Relaxed structures: RbHgScF6

In RbHgScF6, every Sc atom was replaced by Al or In. Each began in the structure of RbHgScF6, and the atoms and the lattice relaxed within its symmetry.

RbHgScF6 (P312), relaxed in r2SCAN+rVV10 (our DFT code):
{"group": "P312", "cell": {"a": 5.899, "c": 5.556}, "sites": [["F", "6l", 0.2983, 0.0293, 0.703], ["Hg", "1f", "2/3", "1/3", 0.5], ["Rb", "1c", "1/3", "2/3", 0], ["Sc", "1b", 0, 0, 0.5]]}

RbHgScF6 (P312), relaxed in LDA (CP2K):
{"group": "P312", "cell": {"a": 5.833, "c": 5.457}, "sites": [["F", "6l", 0.297, 0.0271, 0.7048], ["Hg", "1f", "2/3", "1/3", 0.5], ["Rb", "1c", "1/3", "2/3", 0], ["Sc", "1b", 0, 0, 0.5]]}

RbHgAlF6 (P312), relaxed in r2SCAN (our DFT code):
{"group": "P312", "cell": {"a": 5.632, "c": 5.749}, "sites": [["Al", "1b", 0, 0, 0.5], ["F", "6l", 0.27, 0.012, 0.6816], ["Hg", "1f", "2/3", "1/3", 0.5], ["Rb", "1c", "1/3", "2/3", 0]]}

RbHgAlF6 (P312), relaxed in r2SCAN+rVV10 (our DFT code):
{"group": "P312", "cell": {"a": 5.617, "c": 5.63}, "sites": [["Al", "1b", 0, 0, 0.5], ["F", "6l", 0.2703, 0.012, 0.6852], ["Hg", "1f", "2/3", "1/3", 0.5], ["Rb", "1c", "1/3", "2/3", 0]]}

RbHgAlF6 (P312), relaxed in LDA (CP2K):
{"group": "P312", "cell": {"a": 5.572, "c": 5.525}, "sites": [["Al", "1b", 0, 0, 0.5], ["F", "6l", 0.2702, 0.0111, 0.6882], ["Hg", "1f", "2/3", "1/3", 0.5], ["Rb", "1c", "1/3", "2/3", 0]]}

RbHgInF6 (P312), relaxed in r2SCAN+rVV10 (our DFT code):
{"group": "P312", "cell": {"a": 5.934, "c": 5.626}, "sites": [["F", "6l", 0.3054, 0.0276, 0.7047], ["Hg", "1f", "2/3", "1/3", 0.5], ["In", "1b", 0, 0, 0.5], ["Rb", "1c", "1/3", "2/3", 0]]}

RbHgInF6 (P312), relaxed in LDA (CP2K):
{"group": "P312", "cell": {"a": 5.893, "c": 5.524}, "sites": [["F", "6l", 0.3069, 0.0261, 0.7076], ["Hg", "1f", "2/3", "1/3", 0.5], ["In", "1b", 0, 0, 0.5], ["Rb", "1c", "1/3", "2/3", 0]]}

RbHgInF6 (P312), held on the lattice of RbHgScF6, relaxed in r2SCAN (our DFT code):
{"group": "P312", "cell": {"a": 5.905, "c": 5.727}, "sites": [["F", "6l", 0.3053, 0.0262, 0.7025], ["Hg", "1f", "2/3", "1/3", 0.5], ["In", "1b", 0, 0, 0.5], ["Rb", "1c", "1/3", "2/3", 0]]}

RbHgInF6 (P312), held on the lattice of RbHgScF6, relaxed in PBEsol (our DFT code):
{"group": "P312", "cell": {"a": 5.881, "c": 5.764}, "sites": [["F", "6l", 0.3061, 0.0256, 0.7027], ["Hg", "1f", "2/3", "1/3", 0.5], ["In", "1b", 0, 0, 0.5], ["Rb", "1c", "1/3", "2/3", 0]]}

RbHgInF6 (P312), held on the lattice of RbHgScF6, relaxed in r2SCAN+rVV10 (our DFT code):
{"group": "P312", "cell": {"a": 5.898, "c": 5.556}, "sites": [["F", "6l", 0.3056, 0.0278, 0.7085], ["Hg", "1f", "2/3", "1/3", 0.5], ["In", "1b", 0, 0, 0.5], ["Rb", "1c", "1/3", "2/3", 0]]}

RbHgInF6 (P312), held on the lattice of RbHgScF6, relaxed in LDA (CP2K):
{"group": "P312", "cell": {"a": 5.832, "c": 5.469}, "sites": [["F", "6l", 0.3071, 0.026, 0.712], ["Hg", "1f", "2/3", "1/3", 0.5], ["In", "1b", 0, 0, 0.5], ["Rb", "1c", "1/3", "2/3", 0]]}
